Monoclinic C10H10Cl6IN2P from first principles

This crystal was built from C10H10F6IN2P (C2/m) by replacing F by Cl.

The geometry is from r2SCAN+D3(BJ) (500 eV cutoff) under symmetry constraints. Values from the hybrid HSE06+D3(BJ) and rVV10 follow a separate relaxation.

Computing times, on virtual CPUs of a shared AMD EPYC server
Method | k-points | One run
r2SCAN+D3(BJ) | 4×4×3 | 97 s on 1 CPU
rVV10 | 4×4×3 | 62 s on 1 CPU
r2SCAN+D4 | 4×4×3 | 81 s on 2 CPUs
HSE06+D3(BJ) | 3×3×2 | 66 s on 2 CPUs
One run is the wall time to compute the 30-atom cell from scratch, at fixed geometry with those k-points, plus any analysis of its bands, orbitals and charges, which differs between methods. Semilocal runs correct the energies, forces and stresses of HSE06+D3(BJ) for a coarse k-mesh, and a single run's time leaves them out.

An atom moved by 1.1 Å as the cell relaxed, so its bonds may not be those that it was built with. Spin-orbit coupling is left out of the properties listed below, though the crystal holds I. The formation energy's elemental references include diamond-cubic C, the I2 molecule and orthorhombic P. HSE06+D3(BJ): In tests on layered crystals, this functional made a layer's own lattice about 1% too small, and put the layers about 3% too close. The HSE06+D3(BJ) k-mesh is coarse, which can put its gap about 0.05 eV off.

Monoclinic, C2/m (No. 12), with a = 13.705 Å, b = 6.760 Å, c = 9.582 Å, β = 98.2°
H 4i (0.2081, 0, 0.670), 4i (0.6153, 0, 0.362), 4i (0.4269, 0, 0.390), 4i (0.2905, 0, 0.189), 4i (0.1171, 0, 0.239)
C 4i (0.2305, 0, 0.566), 4i (0.3284, 0, 0.546), 4i (0.3512, 0, 0.410), 4i (0.2755, 0, 0.296), 4i (0.1790, 0, 0.323)
N 4i (0.1582, 0, 0.456)
Cl 4i (0.6564, 0, 0.079), 8j (0.4756, 0.226, 0.150)
P 2b (0, 1/2, 0)
I 2c (0, 0, 1/2)

Property | r2SCAN+D3(BJ) | HSE06+D3(BJ) | rVV10
Band gap (eV) | 2.25 | 3.35 | 1.48
Formation energy (eV/atom) | −0.246 | −0.215 | −0.261
Volume per atom (Å³) | 14.64 | 14.66 | 14.60
Harmonic-mean electron mass (m_e) | 1.182 | n/a | 0.955

In r2SCAN+D3(BJ) the gap is indirect; the valence edge is mainly Cl p; the conduction edge is mainly Cl p and P s. The machine-learned potential SevenNet-0+D3(BJ) has no result, as it relaxes the crystal to another structure.

At 0 K, r2SCAN+D3(BJ) finds a vibration that is very soft or unstable.